Relaxed structures: In6NPAs4

One point defect at a time was put into In6NPAs4: In vacancy (site 5 of 6); As interstitial. The perfect cell has 24 atoms. Its lattice was held, and the atoms relaxed.

In6NPAs4 (Pm), relaxed in PBEsol:
{"group": "Pm", "cell": {"a": 5.791, "b": 4.141, "c": 12.591, "beta": 90.02}, "sites": [["As", "1a", 0.0059, 0, 0.6853], ["As", "1a", 0.9949, 0, 0.3304], ["As", "1b", 0.5005, 0.5, 0.5135], ["As", "1b", 0.5009, 0.5, 0.1512], ["In", "1a", 0.2297, 0, 0.1543], ["In", "1a", 0.2301, 0, 0.5059], ["In", "1a", 0.3209, 0, 0.838], ["In", "1b", 0.7274, 0.5, 0.3325], ["In", "1b", 0.7302, 0.5, 0.6968], ["In", "1b", 0.7464, 0.5, 0.9726], ["N", "1b", 0.5082, 0.5, 0.8373], ["P", "1a", 0.0049, 0, 0.982]]}

A neutral In vacancy (site 5 of 6) in In6NPAs4 (Pm), 24-atom cell, relaxed in r2SCAN:
23
Lattice="-5.8182 4.1578 -0.0011 5.8182 4.1578 0.0011 -0.0025 -4.1578 -12.6327" pbc="T T T"
P -0.18 0 -12.567
In 4.523 0 -10.575
As -2.894 2.007 -10.564
As 2.924 2.151 -10.563
As -1.33 0 -10.452
As 0.065 4.158 -8.338
In 1.473 1.921 -8.177
In -4.345 2.237 -8.178
In -0.742 0 -6.588
As -2.697 1.904 -6.114
As 3.122 2.254 -6.112
In -1.378 4.158 -6.125
As 0.1 0 -4.006
In -4.14 2.047 -3.798
In 1.679 2.111 -3.796
As 0.008 4.158 -3.847
In 4.035 4.158 -2.026
N -2.934 2.034 -1.949
N 2.884 2.123 -1.948
In -1.866 4.158 -1.937
In 1.5 2.094 -0.234
In 1.5 6.222 -0.234
P 0.003 0 -0.15

A neutral In vacancy (site 5 of 6) in In6NPAs4 (Pm), 24-atom cell, relaxed in PBEsol:
23
Lattice="-5.7906 4.1409 -0.0011 5.7906 4.1409 0.0011 -0.0025 -4.1409 -12.5908" pbc="T T T"
P -0.172 0 -12.51
In 4.509 0 -10.542
As -2.875 1.998 -10.524
As 2.916 2.143 -10.523
As -1.307 0 -10.384
As 0.071 4.141 -8.305
In 1.474 1.9 -8.16
In -4.317 2.241 -8.161
In -0.73 0 -6.619
As -2.686 1.881 -6.09
As 3.105 2.26 -6.089
In -1.382 4.141 -6.101
As 0.074 0 -4.021
In -4.127 2.047 -3.778
In 1.664 2.094 -3.777
As 0.006 4.141 -3.827
In 4.006 4.141 -2.025
N -2.919 2.03 -1.94
N 2.872 2.11 -1.938
In -1.862 4.141 -1.918
P 0.002 0 -0.16
In 1.491 2.088 -0.23
In 1.491 6.194 -0.23

A neutral As interstitial in In6NPAs4 (Pm), 24-atom cell, relaxed in r2SCAN:
25
Lattice="-5.8182 4.1578 -0.0011 5.8182 4.1578 0.0011 -0.0025 -4.1578 -12.6327" pbc="T T T"
In 1.531 1.741 -12.579
As -2.919 2.098 -10.869
In 4.595 -0.101 -10.616
In -1.496 -0.049 -10.604
As 2.977 1.919 -10.433
In -4.332 2.201 -8.711
As -0.111 0.054 -8.404
As 0.134 4.176 -8.427
In 1.553 2.028 -8.264
As -2.967 2.298 -6.534
In -1.555 0.157 -6.222
In -1.275 4.237 -6.248
As 2.922 2.105 -6.051
In -4.577 2.528 -4.512
As 0.088 4.415 -4.043
As -0.33 0.406 -3.904
In 1.571 2.262 -3.816
As -2.556 2.232 -2.899
In -1.687 4.518 -2.079
N 2.798 2.057 -2.033
In 4.135 3.714 -1.734
N 2.877 5.382 -1.469
In 1.388 1.989 -0.374
P -0.141 4.015 -0.103
P 0.207 8.066 -0.089
